Crystal record: Li2InAlS2Se2 (P1)

This crystal was derived from Cu2InAlS2Se2 (P1) by replacing Cu by Li.

How was it computed?
HSE06: hybrid DFT, gave the structure
r2SCAN: meta-GGA DFT, relaxed for itself
r2SCAN+SOC: meta-GGA DFT, at the HSE06 geometry

Computing times, on virtual CPUs of a shared AMD EPYC server
Method | k-points | One run
HSE06 | 4×4×3 | 2.3 min on 1 CPU
r2SCAN | 6×6×5 | 2.5 min on 1 CPU
r2SCAN+SOC | 6×6×5 | 3 min on 2 CPUs
HISS | 3×3×3 | 93 s on 1 CPU
One run is the wall time to compute the 8-atom cell from scratch, at fixed geometry with those k-points, plus any analysis of its bands, orbitals and charges, which differs between methods. Semilocal runs correct the energies, forces and stresses of HSE06 and HISS for a coarse k-mesh, and a single run's time leaves them out.

The formation energy's elemental references include the S8 molecule.

Where are the atoms?
The crystal is triclinic (P1). Its primitive cell in fractional coordinates:
a, b, c = 5.783, 5.786, 6.825 Å; α, β, γ = 115.4°, 114.42°, 89.98°
Al 0.5004 0.5395 0.9997
S 0.3836 0.8806 0.2357
S 0.614 0.6451 0.7634
Li 0.9994 0.0036 0.0003
Li 0.2741 0.7761 0.4999
Se 0.1485 0.1655 0.7642
Se 0.8637 0.4146 0.2361
In 0.7431 0.2761 0.4998

Li has 2 S at 2.43 to 2.46 and 2 Se at 2.54 to 2.58 Å; Al has 2 S at 2.26 and 2 Se at 2.39 Å; In has 2 S at 2.48 and 2 Se at 2.58 Å.

What does the calculation predict?
Band gap (eV): HSE06 gives 3.52, r2SCAN gives 3.00, r2SCAN+SOC gives 2.97
Formation energy (eV/atom): HSE06 gives −1.186, r2SCAN gives −1.239
Volume per atom (Å³): HSE06 gives 22.93, r2SCAN gives 22.94
Harmonic-mean electron mass (m_e): r2SCAN gives 0.343, r2SCAN+SOC gives 0.342
Harmonic-mean hole mass (m_e): r2SCAN+SOC gives 0.71

In HSE06 the gap is direct.

What is known of its stability?
At 0 K, HSE06 finds no imaginary vibration at the zone centre.